Relaxed structures: SrF2

The crystal structure of SrF2 was changed from fluorite to Pmc21, rutile or Pnma. The composition was held, and the atoms and the lattice relaxed within each structure's symmetry.

SrF2 (Pmc21), relaxed in PBE (VASP):
{"group": "Pmc2_1", "cell": {"a": 3.76, "b": 4.429, "c": 6.416}, "sites": [["F", "2a", 0, 0.3645, 0.353], ["F", "2b", 0.5, 0.0839, 0.9777], ["Sr", "2a", 0, 0.1463, 0.7023]]}

SrF2 (P42/mnm), relaxed in PBE (VASP):
{"group": "P4_2/mnm", "cell": {"a": 5.569, "c": 3.886}, "sites": [["F", "4f", 0.1908, 0.8092, 0.5], ["Sr", "2a", 0, 0, 0]]}

SrF2 (Pnma), relaxed in PBE (VASP):
{"group": "Pnma", "cell": {"a": 6.383, "b": 3.853, "c": 7.511}, "sites": [["F", "4c", 0.0206, 0.75, 0.664], ["F", "4c", 0.1419, 0.75, 0.0744], ["Sr", "4c", 0.2495, 0.25, 0.8901]]}
